Relaxed structures: VRu

In VRu, a fraction x of the V atoms was replaced by Ti. Every composition used one cell of 8 atoms with 4 of these sites, and the atoms and the lattice relaxed.

TiV3Ru4 (Im-3m), spin-polarized, relaxed in PBEsol (VASP):
{"group": "Im-3m", "cell": {"a": 5.977}, "sites": [["Ru", "8c", 0.25, 0.25, 0.25], ["Ti", "2a", 0, 0, 0], ["V", "6b", 0, 0, 0.5]]}

TiVRu2 (P4/mmm), relaxed in r2SCAN (VASP):
{"group": "P4/mmm", "cell": {"a": 4.286, "c": 3.025}, "sites": [["Ru", "2e", 0, 0.5, 0.5], ["Ti", "1a", 0, 0, 0], ["V", "1c", 0.5, 0.5, 0]]}

TiVRu2 (P4/mmm), relaxed in PBEsol (VASP):
{"group": "P4/mmm", "cell": {"a": 4.254, "c": 3.004}, "sites": [["Ru", "2e", 0, 0.5, 0.5], ["Ti", "1a", 0, 0, 0], ["V", "1c", 0.5, 0.5, 0]]}

TiVRu2 (P4/mmm), relaxed in LDA (GPAW):
{"group": "P4/mmm", "cell": {"a": 4.221, "c": 2.98}, "sites": [["Ru", "2e", 0, 0.5, 0.5], ["Ti", "1a", 0, 0, 0], ["V", "1c", 0.5, 0.5, 0]]}

Ti3VRu4 (Im-3m), relaxed in PBEsol (VASP):
{"group": "Im-3m", "cell": {"a": 6.051}, "sites": [["Ru", "8c", 0.25, 0.25, 0.25], ["Ti", "6b", 0, 0, 0.5], ["V", "2a", 0, 0, 0]]}
